Computed properties of NaTlCdTe2 (C2/m)

The starting structure is a calculated one from the Alexandria database (agm004992414).

Method
Our DFT code relaxed the cell in PBEsol, with our DFT code's soft PAW datasets, plane waves to 420 eV, Gaussian smearing of 0.02 eV. That geometry also served for the hybrid HSE06 (VASP). A copy was also relaxed with the machine-learned potential PET-OMAD-S.

Computing times, on virtual CPUs of a shared AMD EPYC server
Method | k-points | One run
PBEsol (our DFT code) | 6×6×6 | 2 min on 1 CPU
r2SCAN (our DFT code) | 6×6×6 | 78 s on 2 CPUs
TPSSh (VASP) | 3×3×3 | not given
HSE06 (VASP) | 3×3×3 | not given
PET-OMAD-S | n/a | under 1 s on 1 CPU
One run is the wall time to compute the 10-atom cell from scratch, at fixed geometry with those k-points, plus any analysis of its bands, orbitals and charges, which differs between methods.

Spin-orbit coupling is left out of the properties listed below, though the crystal holds Te and Tl.

Properties
Band gap (eV): PBEsol gives 1.04, HSE06 gives 1.71
Formation energy (eV/atom): PBEsol gives −0.490, PET-OMAD-S gives −0.493
Volume per atom (Å³): PBEsol gives 32.17, PET-OMAD-S gives 32.11
Bulk modulus (GPa): PBEsol gives 23, PET-OMAD-S gives 22
Harmonic-mean electron mass (m_e): PBEsol gives 0.261
Harmonic-mean hole mass (m_e): PBEsol gives 0.64

In PBEsol the gap is nearly direct; the valence edge is mainly Te p. r2SCAN in our DFT code disagrees on the formation energy, giving −0.670 eV/atom. HLE16 in the program VASP disagrees on the harmonic-mean electron mass, giving 0.370 m_e.

Stability
At 0 K, PBEsol finds no imaginary vibration at the zone centre.

Structure
{"space_group": "C2/m (No. 12)", "abc_angstrom": [17.501, 4.769, 8.853], "angles": [90, 119.44, 90], "sites": [["Na", "4i", 0.0855, 0, 0.2411], ["Cd", "4i", 0.4392, 0, 0.2779], ["Te", "4i", 0.88, 0, 0.0712], ["Te", "4i", 0.3718, 0, 0.5141], ["Tl", "4i", 0.7499, 0, 0.2382]]}

Cd has 4 Te at 2.86 to 2.89 Å.